Relaxed structures: Ga3As2Sb

In Ga3As2Sb, every Ga atom was replaced by Al or In. Each began in the structure of Ga3As2Sb, and the atoms and the lattice relaxed within its symmetry.

Al3As2Sb (P3m1), relaxed in PBEsol (Quantum ESPRESSO):
{"group": "P3m1", "cell": {"a": 4.125, "c": 20.241}, "sites": [["Al", "1a", 0, 0, 0.5143], ["Al", "1a", 0, 0, 0.9928], ["Al", "1b", "1/3", "2/3", 0.1519], ["Al", "1b", "1/3", "2/3", 0.6738], ["Al", "1c", "2/3", "1/3", 0.333], ["Al", "1c", "2/3", "1/3", 0.8332], ["As", "1a", 0, 0, 0.8711], ["As", "1b", "1/3", "2/3", 0.0305], ["As", "1b", "1/3", "2/3", 0.5521], ["As", "1c", "2/3", "1/3", 0.7116], ["Sb", "1a", 0, 0, 0.3833], ["Sb", "1c", "2/3", "1/3", 0.2023]]}

In3As2Sb (P3m1), relaxed in r2SCAN (VASP):
{"group": "P3m1", "cell": {"a": 4.427, "c": 21.716}, "sites": [["As", "1a", 0, 0, 0.8716], ["As", "1b", "1/3", "2/3", 0.0318], ["As", "1b", "1/3", "2/3", 0.5511], ["As", "1c", "2/3", "1/3", 0.7113], ["In", "1a", 0, 0, 0.5129], ["In", "1a", 0, 0, 0.9936], ["In", "1b", "1/3", "2/3", 0.1532], ["In", "1b", "1/3", "2/3", 0.6733], ["In", "1c", "2/3", "1/3", 0.3326], ["In", "1c", "2/3", "1/3", 0.8334], ["Sb", "1a", 0, 0, 0.3822], ["Sb", "1c", "2/3", "1/3", 0.203]]}

In3As2Sb (P3m1), relaxed in PBEsol (Quantum ESPRESSO):
{"group": "P3m1", "cell": {"a": 4.409, "c": 21.619}, "sites": [["As", "1a", 0, 0, 0.8714], ["As", "1b", "1/3", "2/3", 0.0316], ["As", "1b", "1/3", "2/3", 0.551], ["As", "1c", "2/3", "1/3", 0.7112], ["In", "1a", 0, 0, 0.5131], ["In", "1a", 0, 0, 0.9935], ["In", "1b", "1/3", "2/3", 0.1532], ["In", "1b", "1/3", "2/3", 0.6734], ["In", "1c", "2/3", "1/3", 0.3327], ["In", "1c", "2/3", "1/3", 0.8334], ["Sb", "1a", 0, 0, 0.3824], ["Sb", "1c", "2/3", "1/3", 0.2031]]}

Al3As2Sb (P3m1), held on the lattice of Ga3As2Sb, relaxed in r2SCAN (VASP) (doubtful):
{"group": "P3m1", "cell": {"a": 4.123, "c": 20.202}, "sites": [["Al", "1a", 0, 0, 0.5147], ["Al", "1a", 0, 0, 0.9926], ["Al", "1b", "1/3", "2/3", 0.1516], ["Al", "1b", "1/3", "2/3", 0.674], ["Al", "1c", "2/3", "1/3", 0.333], ["Al", "1c", "2/3", "1/3", 0.8333], ["As", "1a", 0, 0, 0.8711], ["As", "1b", "1/3", "2/3", 0.0303], ["As", "1b", "1/3", "2/3", 0.5524], ["As", "1c", "2/3", "1/3", 0.7118], ["Sb", "1a", 0, 0, 0.3833], ["Sb", "1c", "2/3", "1/3", 0.2021]]}

Al3As2Sb (P3m1), held on the lattice of Ga3As2Sb, relaxed in PBEsol (Quantum ESPRESSO):
{"group": "P3m1", "cell": {"a": 4.117, "c": 20.145}, "sites": [["Al", "1a", 0, 0, 0.5145], ["Al", "1a", 0, 0, 0.9928], ["Al", "1b", "1/3", "2/3", 0.1519], ["Al", "1b", "1/3", "2/3", 0.6739], ["Al", "1c", "2/3", "1/3", 0.333], ["Al", "1c", "2/3", "1/3", 0.8333], ["As", "1a", 0, 0, 0.871], ["As", "1b", "1/3", "2/3", 0.0303], ["As", "1b", "1/3", "2/3", 0.5521], ["As", "1c", "2/3", "1/3", 0.7115], ["Sb", "1a", 0, 0, 0.3833], ["Sb", "1c", "2/3", "1/3", 0.2023]]}
